Relaxed structures: TaC

Films of TaC with (110) faces were cut to different thicknesses. Each has the bulk's composition, and bare surfaces. The in-plane lattice was held at the bulk's, and all atoms relaxed.

The (110) surface of TaC (F-43m), 3.4 Å film, relaxed in r2SCAN:
4
Lattice="4.8125 0 0 0 3.4029 0 0 0 14.7014" pbc="T T F"
C 1.283 0 6.457
Ta 2.326 1.701 6.775
Ta 4.732 0 7.927
C 3.69 1.701 8.245

The (110) surface of TaC (F-43m), 5.1 Å film, relaxed in r2SCAN:
6
Lattice="4.8125 0 0 0 3.4029 0 0 0 16.4028" pbc="T T F"
C 1.227 0 6.42
Ta 2.222 1.701 6.805
Ta 0.176 0 8.201
C 3.755 1.701 8.201
Ta 2.222 1.701 9.598
C 1.227 0 9.983

The (110) surface of TaC (F-43m), 8.5 Å film, relaxed in r2SCAN:
10
Lattice="4.8125 0 0 0 3.4029 0 0 0 19.8057" pbc="T T F"
C 1.192 0 6.456
Ta 2.215 1.701 6.737
Ta 0.09 0 8.187
C 3.666 1.701 8.173
C 1.272 0 9.903
Ta 2.449 1.701 9.903
Ta 0.09 0 11.619
C 3.666 1.701 11.632
Ta 2.215 1.701 13.069
C 1.192 0 13.349
